Crystal record: Ba4AsI5 (C2/m)

This crystal was modelled from Pb4AsI5 (C2/m) by replacing Pb by Ba.

Our DFT code relaxed the cell in HSE06, with our DFT code's soft PAW datasets, plane waves to 420 eV, Gaussian smearing of 0.02 eV, and energies, forces and stresses corrected to twice the k-points along each axis by r2SCAN's change. That geometry also served for r2SCAN+rVV10 (VASP). A copy was also relaxed with r2SCAN (our DFT code) and the machine-learned potential PET-OMat-S.

Computing times, on virtual CPUs of a shared Intel Xeon server
Method | k-points | One run
HSE06 (our DFT code) | 4×2×4 | 2.9 min on 4 CPUs
r2SCAN (our DFT code) | 6×3×6 | 4.2 min on 2 CPUs
r2SCAN+rVV10 (VASP) | 6×3×6 | not given
DSH (our DFT code) | 3×2×3 | 6.3 min on 2 CPUs
PET-OMat-S | n/a | 1.4 s on 1 CPU
One run is the wall time to compute the 10-atom cell from scratch, at fixed geometry with those k-points, plus any analysis of its bands, orbitals and charges, which differs between methods. One run of DSH (our DFT code) leaves out the run for its permittivity. Semilocal runs correct the energies, forces and stresses of HSE06 (our DFT code) for a coarse k-mesh, and a single run's time leaves them out.

Spin-orbit coupling is left out of the properties listed below, though the crystal holds I. The formation energy's elemental references include the I2 molecule. The HSE06 k-mesh is coarse, which can put its gap about 0.05 eV off.

Property | Method and value
Band gap (eV) | HSE06 gives 2.36, r2SCAN gives 1.95, r2SCAN+rVV10 gives 1.94
Formation energy (eV/atom) | HSE06 gives −1.941, r2SCAN gives −2.052, PET-OMat-S gives −1.763
Volume per atom (Å³) | HSE06 gives 49.99, r2SCAN gives 49.49, PET-OMat-S gives 51.13
Bulk modulus (GPa) | PET-OMat-S gives 10
Highest TO phonon at Γ (cm⁻¹) | HSE06 gives 130, r2SCAN gives 130, PET-OMat-S gives 127

In HSE06 the gap is nearly direct. The hybrid DSH in our DFT code disagrees on the band gap, giving 3.26 eV.

At 0 K, HSE06 finds no imaginary vibration at the zone centre.

The crystal is monoclinic (C2/m). Its primitive cell in extended XYZ format, in Å:
10
Lattice="0 4.9742 0 -2.4855 0 9.3703 10.7911 -2.4871 -0.2443" pbc="T T T"
As 0 0 0
I -1.243 0 4.685
I 6.778 0 1.154
I 1.527 2.487 7.972
I 5.589 0 5.909
I 2.716 2.487 3.217
Ba 3.15 0 0.923
Ba 5.156 2.487 8.203
Ba -1.911 2.487 7.208
Ba 10.217 0 1.918